Relaxed structures: Ga2AlSb3

Biaxial strain was applied to Ga2AlSb3 in the (0001) plane. Positive strain is tensile. The atoms and the rest of the lattice relaxed, so that the only stress is the imposed one.

Ga2AlSb3 (P3m1), -1.6% biaxial strain in the (0001) plane, relaxed in PBE (VASP):
{"group": "P3m1", "cell": {"a": 4.313, "c": 21.808}, "sites": [["Al", "1a", 0, 0, 0.8331], ["Al", "1c", "2/3", "1/3", 0.6657], ["Ga", "1a", 0, 0, 0.1662], ["Ga", "1a", 0, 0, 0.4987], ["Ga", "1c", "2/3", "1/3", 0.3326], ["Ga", "1c", "2/3", "1/3", 0.9998], ["Sb", "1a", 0, 0, 0.0426], ["Sb", "1a", 0, 0, 0.3753], ["Sb", "1a", 0, 0, 0.7092], ["Sb", "1c", "2/3", "1/3", 0.209], ["Sb", "1c", "2/3", "1/3", 0.5418], ["Sb", "1c", "2/3", "1/3", 0.8763]]}

Ga2AlSb3 (P3m1), -0.8% biaxial strain in the (0001) plane, relaxed in PBE (VASP):
{"group": "P3m1", "cell": {"a": 4.348, "c": 21.74}, "sites": [["Al", "1a", 0, 0, 0.8333], ["Al", "1c", "2/3", "1/3", 0.6661], ["Ga", "1a", 0, 0, 0.1664], ["Ga", "1a", 0, 0, 0.4991], ["Ga", "1c", "2/3", "1/3", 0.3329], ["Ga", "1c", "2/3", "1/3", 0.9999], ["Sb", "1a", 0, 0, 0.0423], ["Sb", "1a", 0, 0, 0.3752], ["Sb", "1a", 0, 0, 0.7089], ["Sb", "1c", "2/3", "1/3", 0.2088], ["Sb", "1c", "2/3", "1/3", 0.5417], ["Sb", "1c", "2/3", "1/3", 0.8759]]}

Ga2AlSb3 (P3m1), +0.8% biaxial strain in the (0001) plane, relaxed in PBE (VASP):
{"group": "P3m1", "cell": {"a": 4.418, "c": 21.63}, "sites": [["Al", "1a", 0, 0, 0.8337], ["Al", "1c", "2/3", "1/3", 0.6667], ["Ga", "1a", 0, 0, 0.1668], ["Ga", "1a", 0, 0, 0.4997], ["Ga", "1c", "2/3", "1/3", 0.0003], ["Ga", "1c", "2/3", "1/3", 0.3333], ["Sb", "1a", 0, 0, 0.0417], ["Sb", "1a", 0, 0, 0.3748], ["Sb", "1a", 0, 0, 0.7083], ["Sb", "1c", "2/3", "1/3", 0.2083], ["Sb", "1c", "2/3", "1/3", 0.5414], ["Sb", "1c", "2/3", "1/3", 0.8752]]}

Ga2AlSb3 (P3m1), +1.6% biaxial strain in the (0001) plane, relaxed in PBE (VASP):
{"group": "P3m1", "cell": {"a": 4.453, "c": 21.574}, "sites": [["Al", "1a", 0, 0, 0.8339], ["Al", "1c", "2/3", "1/3", 0.667], ["Ga", "1a", 0, 0, 0.1669], ["Ga", "1a", 0, 0, 0.5], ["Ga", "1c", "2/3", "1/3", 0.0004], ["Ga", "1c", "2/3", "1/3", 0.3335], ["Sb", "1a", 0, 0, 0.0415], ["Sb", "1a", 0, 0, 0.3747], ["Sb", "1a", 0, 0, 0.7081], ["Sb", "1c", "2/3", "1/3", 0.2081], ["Sb", "1c", "2/3", "1/3", 0.5412], ["Sb", "1c", "2/3", "1/3", 0.8749]]}

Ga2AlSb3 (P3m1), +1.6% biaxial strain in the (0001) plane, other dimensions held, relaxed in PBE (VASP):
{"group": "P3m1", "cell": {"a": 4.453, "c": 21.674}, "sites": [["Al", "1a", 0, 0, 0.8337], ["Al", "1c", "2/3", "1/3", 0.6669], ["Ga", "1a", 0, 0, 0.1668], ["Ga", "1a", 0, 0, 0.4999], ["Ga", "1c", "2/3", "1/3", 0.0003], ["Ga", "1c", "2/3", "1/3", 0.3334], ["Sb", "1a", 0, 0, 0.0416], ["Sb", "1a", 0, 0, 0.3748], ["Sb", "1a", 0, 0, 0.7082], ["Sb", "1c", "2/3", "1/3", 0.2082], ["Sb", "1c", "2/3", "1/3", 0.5414], ["Sb", "1c", "2/3", "1/3", 0.8749]]}
